Relaxed structures: VS

Films of VS with (110) faces were cut to different thicknesses. Each has the bulk's composition, and bare surfaces. The in-plane lattice was held at the bulk's, and all atoms relaxed.

The (110) surface of VS (Pnma), 4.1 Å film, relaxed in r2SCAN:
12
Lattice="6.6623 0 0 0 5.7642 0 0 0 16.9685" pbc="T T F"
S 1.537 5.454 6.376
S 4.096 3.311 7.333
V 6.19 4.264 7.372
V 2.752 1.249 7.619
S 0.884 2.521 7.675
V 2.211 4.681 8.397
V 5.485 1.799 8.572
V 4.944 4.131 9.349
S 0.15 5.403 9.293
S 3.6 0.429 9.635
V 1.506 1.382 9.596
S 6.159 2.572 10.593

The (110) surface of VS (Pnma), 4.1 Å film, relaxed in PBEsol:
12
Lattice="6.5727 0 0 0 5.7173 0 0 0 16.9685" pbc="T T F"
S 1.519 5.424 6.421
S 4.059 3.271 7.334
V 6.125 4.258 7.356
V 2.743 1.262 7.642
S 0.876 2.495 7.682
V 2.178 4.596 8.414
V 5.415 1.737 8.555
V 4.85 4.12 9.326
S 0.144 5.353 9.286
S 3.534 0.413 9.635
V 1.468 1.399 9.612
S 6.074 2.566 10.547

The (110) surface of VS (Pnma), 5.5 Å film, spin-polarized, relaxed in r2SCAN (doubtful):
16
Lattice="6.6623 0 0 0 5.7642 0 0 0 18.3513" pbc="T T F"
S 1.561 5.288 6.107
V 2.785 1.235 7.105
V 6.379 4.271 7.156
S 4.215 3.292 7.34
S 0.888 2.359 7.788
V 2.202 4.347 8.284
V 5.468 1.841 8.746
S 3.582 0.393 9.161
S 0.018 5.371 9.19
V 4.793 3.924 9.605
V 1.398 1.417 10.067
S 2.712 3.405 10.563
S 6.046 2.472 11.011
V 3.882 1.493 11.195
V 0.814 4.529 11.247
S 2.038 0.476 12.244

The (110) surface of VS (Pnma), 5.5 Å film, spin-polarized, relaxed in PBEsol:
16
Lattice="6.5727 0 0 0 5.7173 0 0 0 18.3513" pbc="T T F"
S 1.539 5.365 6.391
V 6.208 4.2 7.227
S 4.081 3.274 7.437
V 2.694 1.27 7.481
S 0.857 2.423 7.788
V 2.114 4.435 8.511
V 5.393 1.791 8.711
S 6.523 5.377 9.081
S 3.601 0.34 9.27
V 4.73 3.926 9.64
V 1.437 1.282 9.84
S 2.693 3.294 10.564
S 6.042 2.443 10.914
V 0.856 4.447 10.871
V 3.915 1.517 11.124
S 2.012 0.353 11.961

The (110) surface of VS (Pnma), 6.9 Å film, relaxed in r2SCAN:
20
Lattice="6.6623 0 0 0 5.7642 0 0 0 19.7341" pbc="T T F"
S 1.541 5.38 6.3
V 6.335 4.144 7.297
V 2.784 1.223 7.366
S 4.16 3.354 7.467
S 0.978 2.432 7.756
V 2.147 4.649 8.456
V 5.566 1.863 8.582
S 6.592 5.456 9.054
S 3.65 0.486 9.284
V 4.681 4.023 9.774
V 1.484 1.141 9.96
S 2.514 3.369 10.451
S 6.235 2.573 10.68
V 0.599 4.745 11.152
V 4.018 1.767 11.278
S 5.187 5.314 11.978
S 2.004 0.471 12.267
V 6.492 1.262 12.437
V 3.381 4.105 12.368
S 4.623 2.498 13.434

The (110) surface of VS (Pnma), 6.9 Å film, relaxed in PBEsol:
20
Lattice="6.5727 0 0 0 5.7173 0 0 0 19.7341" pbc="T T F"
S 1.488 5.37 6.373
V 6.244 4.145 7.315
V 2.747 1.253 7.406
S 4.098 3.333 7.517
S 0.925 2.403 7.786
V 2.117 4.556 8.483
V 5.444 1.779 8.606
S 6.523 5.402 9.084
S 3.572 0.458 9.289
V 4.633 4.041 9.781
V 1.448 1.182 9.953
S 2.509 3.317 10.445
S 6.131 2.544 10.65
V 0.637 4.637 11.128
V 3.965 1.698 11.251
S 5.157 5.261 11.948
S 1.984 0.474 12.217
V 3.334 4.111 12.328
V 6.411 1.286 12.419
S 4.594 2.512 13.361

The (110) surface of VS (Pnma), 8.3 Å film, relaxed in r2SCAN:
24
Lattice="6.6623 0 0 0 5.7642 0 0 0 21.1168" pbc="T T F"
S 1.626 5.448 6.38
V 2.746 1.572 7.332
V 6.213 4.816 7.336
S 0.703 2.443 7.547
S 4.336 3.337 7.53
V 2.228 4.02 8.302
V 5.564 1.083 8.472
S 3.432 0.446 9.121
S 0.383 5.278 9.337
V 1.411 1.763 9.697
V 4.864 4.545 9.732
S 5.921 2.413 10.542
S 2.809 3.351 10.575
V 3.866 1.22 11.385
V 0.657 4.001 11.42
S 1.685 0.486 11.78
S 5.298 5.318 11.996
V 3.166 4.681 12.645
V 6.503 1.745 12.815
S 4.394 2.427 13.586
S 1.365 3.321 13.57
V 2.517 0.948 13.78
V 5.984 4.192 13.785
S 0.442 0.316 14.737

The (110) surface of VS (Pnma), 8.3 Å film, relaxed in PBEsol:
24
Lattice="6.5727 0 0 0 5.7173 0 0 0 21.1168" pbc="T T F"
S 1.488 5.385 6.436
V 2.662 1.476 7.348
V 6.159 4.451 7.395
S 0.666 2.371 7.643
S 4.16 3.261 7.564
V 2.098 4.051 8.402
V 5.381 1.32 8.661
S 3.326 0.415 9.141
S 0.247 5.293 9.308
V 1.373 1.692 9.778
V 4.733 4.454 9.815
S 2.766 3.299 10.532
S 5.847 2.418 10.585
V 3.88 1.263 11.301
V 0.666 4.025 11.339
S 1.793 0.424 11.809
S 5.286 5.302 11.976
V 3.231 4.397 12.456
V 6.515 1.666 12.714
S 1.374 3.346 13.474
S 4.452 2.456 13.553
V 2.454 1.266 13.722
V 5.951 4.241 13.769
S 0.551 0.332 14.681
